Relaxed structures: HfZr2CN2

Films of HfZr2CN2 with (010) faces were cut to different thicknesses. Each has the bulk's composition, and bare surfaces. Indices refer to the conventional cell of the ordered crystal (Immm). The in-plane lattice was held at the bulk's, and all atoms relaxed.

The (010) surface of HfZr2CN2 (Immm), 4.6 Å film, relaxed in PBE (VASP):
12
Lattice="9.8144 0 0 0 3.263 0 0 0 15.3044" pbc="T T F"
N 1.552 1.632 6.523
C 4.907 1.632 6.462
N 8.263 1.632 6.523
Hf 0 0 6.633
Zr 3.278 0 6.563
Zr 6.536 0 6.563
Zr 1.629 1.632 8.742
Hf 4.907 1.632 8.671
Zr 8.186 1.632 8.742
C 0 0 8.842
N 3.355 0 8.782
N 6.459 0 8.782

The (010) surface of HfZr2CN2 (Immm), 6.9 Å film, relaxed in PBE (VASP):
18
Lattice="9.8144 0 0 0 3.263 0 0 0 17.6089" pbc="T T F"
N 1.551 1.632 6.459
C 4.907 1.632 6.466
N 8.263 1.632 6.459
Hf 0 0 6.624
Zr 3.28 0 6.614
Zr 6.534 0 6.614
C 0 0 8.804
N 3.328 0 8.804
N 6.487 0 8.804
Zr 1.637 1.632 8.804
Hf 4.907 1.632 8.804
Zr 8.177 1.632 8.804
Hf 0 0 10.985
Zr 3.28 0 10.995
Zr 6.534 0 10.995
N 1.551 1.632 11.15
C 4.907 1.632 11.143
N 8.263 1.632 11.15
